Relaxed structures: K2PtCl6

One point defect at a time was put into K2PtCl6: Cl vacancy; Pt vacancy. The perfect cell has 36 atoms. Its lattice was held, and the atoms relaxed.

A neutral Cl vacancy in K2PtCl6 (Fm-3m), 36-atom cell, spin-polarized, relaxed in PBEsol (VASP):
{"group": "P4mm", "cell": {"a": 9.712, "c": 9.712}, "sites": [["Cl", "1a", 0, 0, 0.2429], ["Cl", "1a", 0, 0, 0.7661], ["Cl", "1b", 0.5, 0.5, 0.2452], ["Cl", "2c", 0, 0.5, 0.2651], ["Cl", "2c", 0, 0.5, 0.7419], ["Cl", "4e", 0, 0.2384, 0.0051], ["Cl", "4e", 0, 0.2616, 0.5032], ["Cl", "4f", 0.2389, 0.5, 0.505], ["Cl", "4f", 0.2634, 0.5, 0.9789], ["K", "4d", 0.2419, 0.2419, 0.7526], ["K", "4d", 0.2555, 0.2555, 0.2467], ["Pt", "1a", 0, 0, 0.0052], ["Pt", "1b", 0.5, 0.5, 0.9918], ["Pt", "2c", 0, 0.5, 0.5041]]}

A neutral Pt vacancy in K2PtCl6 (Fm-3m), 36-atom cell, spin-polarized, relaxed in PBEsol (VASP):
{"group": "Pm-3m", "cell": {"a": 9.712}, "sites": [["Cl", "6e", 0, 0, 0.2441], ["Cl", "6f", 0.2383, 0.5, 0.5], ["Cl", "12h", 0, 0.2613, 0.5], ["K", "8g", 0.2424, 0.2424, 0.2424], ["Pt", "3c", 0, 0.5, 0.5]]}
